Orthorhombic CsKAs3 from first principles

CsKAs3 was built from CsKSb3 (Fmmm) by replacing Sb by As.

How was it computed?
VASP relaxed the cell in r2SCAN, with PBE PAW potentials (K_sv, As, Cs_sv), a 450 eV cutoff, Gaussian smearing of 0.1 eV. That geometry also served for the hybrid HSE06 (VASP). A copy was also relaxed with PBEsol (VASP).

Computing times, on virtual CPUs of a shared Intel Xeon server
Method | k-points | One run
r2SCAN (VASP) | 5×5×5 | not given
r2SCAN (GPAW) | 5×5×5 | 33 min on 8 CPUs
PBEsol (VASP) | 5×5×5 | not given
TPSS (VASP) | 5×5×5 | not given
MS-PBEl (VASP) | 5×5×5 | not given
PBE0 (VASP) | 3×3×3 | not given
HSE06 (VASP) | 3×3×3 | not given
One run is the wall time to compute the 10-atom cell from scratch, at fixed geometry with those k-points, plus any analysis of its bands, orbitals and charges, which differs between methods.

Where are the atoms?
The crystal is orthorhombic, Fmmm (No. 69), with a = 8.778 Å, b = 10.097 Å, c = 16.430 Å. Its sites are K 8h (0, 0.2534, 0); As 8i (0, 0, 0.1437), 16n (0.238, 0, 0.0727); Cs 8f (1/4, 1/4, 1/4).

What is known of its stability?
At 0 K, PBEsol finds it unstable, with imaginary vibration at the zone centre (down to 34i cm⁻¹).

What does the calculation predict?
Property | Method and value
Band gap (eV) | r2SCAN gives 0.48, HSE06 gives 0.79, PBEsol gives 0.14
Formation energy (eV/atom) | r2SCAN gives −0.565, PBEsol gives −0.395
Volume per atom (Å³) | r2SCAN gives 36.41, PBEsol gives 34.98
Harmonic-mean electron mass (m_e) | r2SCAN gives 0.523
Harmonic-mean hole mass (m_e) | r2SCAN gives 0.51
Highest TO phonon at Γ (cm⁻¹) | PBEsol gives 283

In r2SCAN the gap is indirect; the valence edge is mainly As p; the conduction edge is mainly As p and As s. PBE0 typically makes a semiconductor's gap 0.5 eV too wide. The hybrid PBE0 in the program VASP disagrees on the band gap, giving 1.46 eV.